Relaxed structures: ScGe2TaO6

In ScGe2TaO6, every Sc atom was replaced by Al or Y. Each began in the structure of ScGe2TaO6, and the atoms and the lattice relaxed within its symmetry.

AlGe2TaO6 (Fm-3m), unstable to distortion according to a learned potential, relaxed in LDA (GPAW):
{"group": "Fm-3m", "cell": {"a": 7.585}, "sites": [["Al", "4a", 0, 0, 0], ["Ge", "8c", 0.25, 0.25, 0.25], ["O", "24e", 0, 0, 0.2439], ["Ta", "4b", 0, 0, 0.5]]}

YGe2TaO6 (Fm-3m), unstable to distortion according to a learned potential, relaxed in LDA (GPAW):
{"group": "Fm-3m", "cell": {"a": 8.147}, "sites": [["Ge", "8c", 0.25, 0.25, 0.25], ["O", "24e", 0, 0, 0.2617], ["Ta", "4b", 0, 0, 0.5], ["Y", "4a", 0, 0, 0]]}

YGe2TaO6 (Fm-3m), held on the lattice of ScGe2TaO6, relaxed in LDA (GPAW):
{"group": "Fm-3m", "cell": {"a": 7.89}, "sites": [["Ge", "8c", 0.25, 0.25, 0.25], ["O", "24e", 0, 0, 0.2599], ["Ta", "4b", 0, 0, 0.5], ["Y", "4a", 0, 0, 0]]}
